Relaxed structures: Ge2PbC3

A uniaxial stress strained Ge2PbC3 along [0001]. Positive strain is tensile. Indices refer to the conventional cell of the ordered crystal (P3m1). The atoms and the rest of the lattice relaxed, so that the only stress is the imposed one.

Ge2PbC3 (P3m1), relaxed in LDA (CP2K):
{"group": "P3m1", "cell": {"a": 3.337, "c": 8.43}, "sites": [["C", "1b", "1/3", "2/3", 0.669], ["C", "1c", "2/3", "1/3", 0.1124], ["C", "1c", "2/3", "1/3", 0.2929], ["Ge", "1a", 0, 0, 0.0303], ["Ge", "1a", 0, 0, 0.7426], ["Pb", "1b", "1/3", "2/3", 0.4028]]}

Ge2PbC3 (P3m1), -0.75% uniaxial strain along [0001], relaxed in r2SCAN (VASP):
{"group": "P3m1", "cell": {"a": 3.399, "c": 8.603}, "sites": [["C", "1b", "1/3", "2/3", 0.6728], ["C", "1c", "2/3", "1/3", 0.1111], ["C", "1c", "2/3", "1/3", 0.2879], ["Ge", "1a", 0, 0, 0.0298], ["Ge", "1a", 0, 0, 0.7442], ["Pb", "1b", "1/3", "2/3", 0.4042]]}

Ge2PbC3 (P3m1), -0.75% uniaxial strain along [0001], relaxed in PBEsol (GPAW):
{"group": "P3m1", "cell": {"a": 3.383, "c": 8.593}, "sites": [["C", "1b", "1/3", "2/3", 0.6717], ["C", "1c", "2/3", "1/3", 0.1125], ["C", "1c", "2/3", "1/3", 0.2874], ["Ge", "1a", 0, 0, 0.0295], ["Ge", "1a", 0, 0, 0.7436], ["Pb", "1b", "1/3", "2/3", 0.4053]]}

Ge2PbC3 (P3m1), -0.75% uniaxial strain along [0001], relaxed in LDA (CP2K):
{"group": "P3m1", "cell": {"a": 3.34, "c": 8.366}, "sites": [["C", "1b", "1/3", "2/3", 0.6693], ["C", "1c", "2/3", "1/3", 0.1118], ["C", "1c", "2/3", "1/3", 0.2935], ["Ge", "1a", 0, 0, 0.03], ["Ge", "1a", 0, 0, 0.7426], ["Pb", "1b", "1/3", "2/3", 0.4027]]}

Ge2PbC3 (P3m1), -1.5% uniaxial strain along [0001], relaxed in r2SCAN (VASP):
{"group": "P3m1", "cell": {"a": 3.403, "c": 8.538}, "sites": [["C", "1b", "1/3", "2/3", 0.6729], ["C", "1c", "2/3", "1/3", 0.1105], ["C", "1c", "2/3", "1/3", 0.2888], ["Ge", "1a", 0, 0, 0.0298], ["Ge", "1a", 0, 0, 0.744], ["Pb", "1b", "1/3", "2/3", 0.404]]}

Ge2PbC3 (P3m1), -1.5% uniaxial strain along [0001], relaxed in PBEsol (GPAW):
{"group": "P3m1", "cell": {"a": 3.388, "c": 8.529}, "sites": [["C", "1b", "1/3", "2/3", 0.6718], ["C", "1c", "2/3", "1/3", 0.1119], ["C", "1c", "2/3", "1/3", 0.2884], ["Ge", "1a", 0, 0, 0.0296], ["Ge", "1a", 0, 0, 0.7433], ["Pb", "1b", "1/3", "2/3", 0.405]]}

Ge2PbC3 (P3m1), -1.5% uniaxial strain along [0001], relaxed in LDA (CP2K):
{"group": "P3m1", "cell": {"a": 3.344, "c": 8.303}, "sites": [["C", "1b", "1/3", "2/3", 0.6697], ["C", "1c", "2/3", "1/3", 0.1112], ["C", "1c", "2/3", "1/3", 0.2941], ["Ge", "1a", 0, 0, 0.0298], ["Ge", "1a", 0, 0, 0.7425], ["Pb", "1b", "1/3", "2/3", 0.4027]]}

Ge2PbC3 (P3m1), -2.25% uniaxial strain along [0001], relaxed in r2SCAN (VASP):
{"group": "P3m1", "cell": {"a": 3.407, "c": 8.473}, "sites": [["C", "1b", "1/3", "2/3", 0.6731], ["C", "1c", "2/3", "1/3", 0.11], ["C", "1c", "2/3", "1/3", 0.2897], ["Ge", "1a", 0, 0, 0.0297], ["Ge", "1a", 0, 0, 0.7437], ["Pb", "1b", "1/3", "2/3", 0.4038]]}

Ge2PbC3 (P3m1), -2.25% uniaxial strain along [0001], relaxed in PBEsol (GPAW):
{"group": "P3m1", "cell": {"a": 3.394, "c": 8.464}, "sites": [["C", "1b", "1/3", "2/3", 0.672], ["C", "1c", "2/3", "1/3", 0.1112], ["C", "1c", "2/3", "1/3", 0.2894], ["Ge", "1a", 0, 0, 0.0297], ["Ge", "1a", 0, 0, 0.7431], ["Pb", "1b", "1/3", "2/3", 0.4047]]}

Ge2PbC3 (P3m1), -2.25% uniaxial strain along [0001], relaxed in LDA (CP2K):
{"group": "P3m1", "cell": {"a": 3.347, "c": 8.239}, "sites": [["C", "1b", "1/3", "2/3", 0.6701], ["C", "1c", "2/3", "1/3", 0.1106], ["C", "1c", "2/3", "1/3", 0.2947], ["Ge", "1a", 0, 0, 0.0296], ["Ge", "1a", 0, 0, 0.7424], ["Pb", "1b", "1/3", "2/3", 0.4026]]}

Ge2PbC3 (P3m1), -2.25% uniaxial strain along [0001], other dimensions held, relaxed in r2SCAN (VASP):
{"group": "P3m1", "cell": {"a": 3.395, "c": 8.473}, "sites": [["C", "1b", "1/3", "2/3", 0.6731], ["C", "1c", "2/3", "1/3", 0.1098], ["C", "1c", "2/3", "1/3", 0.2895], ["Ge", "1a", 0, 0, 0.0296], ["Ge", "1a", 0, 0, 0.7439], ["Pb", "1b", "1/3", "2/3", 0.4042]]}

Ge2PbC3 (P3m1), -2.25% uniaxial strain along [0001], other dimensions held, relaxed in PBEsol (GPAW):
{"group": "P3m1", "cell": {"a": 3.379, "c": 8.464}, "sites": [["C", "1b", "1/3", "2/3", 0.672], ["C", "1c", "2/3", "1/3", 0.1111], ["C", "1c", "2/3", "1/3", 0.289], ["Ge", "1a", 0, 0, 0.0295], ["Ge", "1a", 0, 0, 0.7433], ["Pb", "1b", "1/3", "2/3", 0.4051]]}

Ge2PbC3 (P3m1), -2.25% uniaxial strain along [0001], other dimensions held, relaxed in LDA (CP2K):
{"group": "P3m1", "cell": {"a": 3.337, "c": 8.239}, "sites": [["C", "1b", "1/3", "2/3", 0.6701], ["C", "1c", "2/3", "1/3", 0.1105], ["C", "1c", "2/3", "1/3", 0.2946], ["Ge", "1a", 0, 0, 0.0295], ["Ge", "1a", 0, 0, 0.7425], ["Pb", "1b", "1/3", "2/3", 0.4028]]}
